Relaxed structures: MnNi5

In MnNi5, a fraction x of the Mn atoms was replaced by Co. Every composition used one cell of 12 atoms with 2 of these sites, and the atoms and the lattice relaxed.

MnNi5 (P2/m), spin-polarized, relaxed in r2SCAN:
{"group": "P2/m", "cell": {"a": 3.53, "b": 3.535, "c": 5.561, "beta": 108.48}, "sites": [["Mn", "1a", 0, 0, 0], ["Ni", "1e", 0.5, 0.5, 0], ["Ni", "2m", 0.3319, 0, 0.6639], ["Ni", "2n", 0.1702, 0.5, 0.3403]]}

MnNi5 (P2/m), spin-polarized, relaxed in PBEsol:
{"group": "P2/m", "cell": {"a": 3.482, "b": 3.498, "c": 5.524, "beta": 108.35}, "sites": [["Mn", "1a", 0, 0, 0], ["Ni", "1e", 0.5, 0.5, 0], ["Ni", "2m", 0.334, 0, 0.6681], ["Ni", "2n", 0.1689, 0.5, 0.3379]]}

MnNi5 (P2/m), spin-polarized, relaxed in HSE06:
{"group": "P2/m", "cell": {"a": 3.501, "b": 3.648, "c": 5.691, "beta": 107.81}, "sites": [["Mn", "1a", 0, 0, 0], ["Ni", "1e", 0.5, 0.5, 0], ["Ni", "2m", 0.3293, 0, 0.6588], ["Ni", "2n", 0.1677, 0.5, 0.3351]]}

MnCoNi10 (C2/m), spin-polarized, relaxed in PBEsol:
{"group": "C2/m", "cell": {"a": 6.951, "b": 6.96, "c": 5.505, "beta": 108.41}, "sites": [["Co", "2a", 0, 0, 0], ["Mn", "2b", 0, 0.5, 0], ["Ni", "4e", 0.25, 0.25, 0], ["Ni", "4i", 0.1664, 0, 0.6721], ["Ni", "4i", 0.1684, 0.5, 0.6664], ["Ni", "8j", 0.0837, 0.2483, 0.3351]]}

MnCoNi10 (C2/m), spin-polarized, relaxed in HSE06:
{"group": "C2/m", "cell": {"a": 6.995, "b": 7.341, "c": 5.573, "beta": 107.85}, "sites": [["Co", "2a", 0, 0, 0], ["Mn", "2b", 0, 0.5, 0], ["Ni", "4e", 0.25, 0.25, 0], ["Ni", "4i", 0.1639, 0, 0.6619], ["Ni", "4i", 0.1641, 0.5, 0.6611], ["Ni", "8j", 0.0868, 0.2462, 0.3376]]}

CoNi5 (P2/m), spin-polarized, relaxed in PBEsol:
{"group": "P2/m", "cell": {"a": 3.462, "b": 3.471, "c": 5.473, "beta": 108.42}, "sites": [["Co", "1a", 0, 0, 0], ["Ni", "1e", 0.5, 0.5, 0], ["Ni", "2m", 0.3353, 0, 0.6705], ["Ni", "2n", 0.1664, 0.5, 0.3328]]}
